Relaxed structures: Ta3V2C5

One point defect at a time was put into Ta3V2C5: C vacancy (next to 6 V); Ta vacancy (site 1 of 2). The perfect cell has 40 atoms. Its lattice was held, and the atoms relaxed.

Ta3V2C5 (R-3m), relaxed in r2SCAN:
{"group": "R-3m", "cell": {"a": 3.087, "c": 37.363}, "sites": [["C", "3a", 0, 0, 0], ["C", "6c", 0, 0, 0.2018], ["C", "6c", 0, 0, 0.3955], ["Ta", "3b", 0, 0, 0.5], ["Ta", "6c", 0, 0, 0.0966], ["V", "6c", 0, 0, 0.303]]}

Ta3V2C5 (R-3m), relaxed in PBEsol:
{"group": "R-3m", "cell": {"a": 3.07, "c": 37.125}, "sites": [["C", "3a", 0, 0, 0], ["C", "6c", 0, 0, 0.2019], ["C", "6c", 0, 0, 0.395], ["Ta", "3b", 0, 0, 0.5], ["Ta", "6c", 0, 0, 0.0964], ["V", "6c", 0, 0, 0.303]]}

Ta3V2C5 (R-3m), relaxed in r2SCAN+D3(BJ):
{"group": "R-3m", "cell": {"a": 3.077, "c": 37.229}, "sites": [["C", "3a", 0, 0, 0], ["C", "6c", 0, 0, 0.2019], ["C", "6c", 0, 0, 0.3954], ["Ta", "3b", 0, 0, 0.5], ["Ta", "6c", 0, 0, 0.0965], ["V", "6c", 0, 0, 0.303]]}

A neutral C vacancy (next to 6 V) in Ta3V2C5 (R-3m), 40-atom cell, relaxed in r2SCAN:
{"group": "R-3m", "cell": {"a": 6.175, "c": 37.363}, "sites": [["C", "6c", 0, 0, 0.2018], ["C", "6c", 0, 0, 0.3953], ["C", "9e", 0, 0.5, 0], ["C", "18h", 0.0011, 0.5006, 0.7981], ["C", "18h", 0.0036, 0.5018, 0.6053], ["Ta", "3b", 0, 0, 0.5], ["Ta", "6c", 0, 0, 0.0954], ["Ta", "9d", 0, 0.5, 0.5], ["Ta", "18h", 0.0015, 0.5007, 0.9035], ["V", "6c", 0, 0, 0.3041], ["V", "18h", 0.0232, 0.5116, 0.3011]]}

A neutral C vacancy (next to 6 V) in Ta3V2C5 (R-3m), 40-atom cell, relaxed in PBEsol:
{"group": "R-3m", "cell": {"a": 6.141, "c": 37.125}, "sites": [["C", "6c", 0, 0, 0.2019], ["C", "6c", 0, 0, 0.3951], ["C", "9e", 0, 0.5, 0], ["C", "18h", 0.0012, 0.5006, 0.798], ["C", "18h", 0.0032, 0.5016, 0.6058], ["Ta", "3b", 0, 0, 0.5], ["Ta", "6c", 0, 0, 0.0952], ["Ta", "9d", 0, 0.5, 0.5], ["Ta", "18h", 0.0016, 0.5008, 0.9037], ["V", "6c", 0, 0, 0.3039], ["V", "18h", 0.0224, 0.5112, 0.3013]]}

A neutral C vacancy (next to 6 V) in Ta3V2C5 (R-3m), 40-atom cell, relaxed in r2SCAN+D3(BJ):
{"group": "R-3m", "cell": {"a": 6.154, "c": 37.229}, "sites": [["C", "6c", 0, 0, 0.2019], ["C", "6c", 0, 0, 0.3952], ["C", "9e", 0, 0.5, 0], ["C", "18h", 0.0011, 0.5005, 0.7981], ["C", "18h", 0.0036, 0.5018, 0.6054], ["Ta", "3b", 0, 0, 0.5], ["Ta", "6c", 0, 0, 0.0954], ["Ta", "9d", 0, 0.5, 0.5], ["Ta", "18h", 0.0015, 0.5008, 0.9036], ["V", "6c", 0, 0, 0.304], ["V", "18h", 0.0222, 0.5111, 0.3012]]}

A neutral Ta vacancy (site 1 of 2) in Ta3V2C5 (R-3m), 40-atom cell, relaxed in r2SCAN:
{"group": "R3m", "cell": {"a": 6.175, "c": 37.363}, "sites": [["C", "3a", 0, 0, 0.2022], ["C", "3a", 0, 0, 0.3958], ["C", "3a", 0, 0, 0.6042], ["C", "3a", 0, 0, 0.7987], ["C", "3a", 0, 0, 0.999], ["C", "9b", 0.0001, 0.5001, 0.0001], ["C", "9b", 0.0007, 0.5004, 0.7985], ["C", "9b", 0.0066, 0.5033, 0.2011], ["C", "9b", 0.1668, 0.3337, 0.7289], ["C", "9b", 0.1675, 0.3351, 0.9379], ["Ta", "3a", 0, 0, 0.0988], ["Ta", "3a", 0, 0, 0.4977], ["Ta", "9b", 0.0009, 0.5004, 0.9037], ["Ta", "9b", 0.0056, 0.5028, 0.5018], ["Ta", "9b", 0.1677, 0.3354, 0.4292], ["V", "3a", 0, 0, 0.3075], ["V", "3a", 0, 0, 0.6934], ["V", "9b", 0.0202, 0.5101, 0.6979], ["V", "9b", 0.1769, 0.3537, 0.6338]]}

A neutral Ta vacancy (site 1 of 2) in Ta3V2C5 (R-3m), 40-atom cell, relaxed in PBEsol:
{"group": "R3m", "cell": {"a": 6.141, "c": 37.125}, "sites": [["C", "3a", 0, 0, 0.0009], ["C", "3a", 0, 0, 0.2014], ["C", "3a", 0, 0, 0.3952], ["C", "3a", 0, 0, 0.6049], ["C", "3a", 0, 0, 0.7977], ["C", "9b", 0.0002, 0.5001, 0.3953], ["C", "9b", 0.1667, 0.3335, 0.3333], ["C", "9b", 0.1668, 0.3336, 0.9382], ["C", "9b", 0.1669, 0.3338, 0.5349], ["C", "9b", 0.1691, 0.3382, 0.1319], ["Ta", "3a", 0, 0, 0.5019], ["Ta", "3a", 0, 0, 0.9017], ["Ta", "9b", 0.0017, 0.5009, 0.904], ["Ta", "9b", 0.167, 0.3341, 0.4295], ["Ta", "9b", 0.169, 0.338, 0.8318], ["V", "3a", 0, 0, 0.306], ["V", "3a", 0, 0, 0.6931], ["V", "9b", 0.0185, 0.5092, 0.6991], ["V", "9b", 0.1759, 0.3519, 0.6356]]}

A neutral Ta vacancy (site 1 of 2) in Ta3V2C5 (R-3m), 40-atom cell, relaxed in r2SCAN+D3(BJ):
{"group": "R3m", "cell": {"a": 6.154, "c": 37.229}, "sites": [["C", "3a", 0, 0, 0.2022], ["C", "3a", 0, 0, 0.3956], ["C", "3a", 0, 0, 0.6044], ["C", "3a", 0, 0, 0.7987], ["C", "3a", 0, 0, 0.9991], ["C", "9b", 0.0001, 0.5, 0], ["C", "9b", 0.0007, 0.5003, 0.7985], ["C", "9b", 0.006, 0.503, 0.2012], ["C", "9b", 0.1667, 0.3335, 0.7288], ["C", "9b", 0.1673, 0.3346, 0.9379], ["Ta", "3a", 0, 0, 0.0987], ["Ta", "3a", 0, 0, 0.4978], ["Ta", "9b", 0.0009, 0.5004, 0.9038], ["Ta", "9b", 0.0055, 0.5027, 0.5018], ["Ta", "9b", 0.1677, 0.3353, 0.4292], ["V", "3a", 0, 0, 0.3073], ["V", "3a", 0, 0, 0.6936], ["V", "9b", 0.0195, 0.5098, 0.6979], ["V", "9b", 0.1766, 0.3533, 0.6339]]}
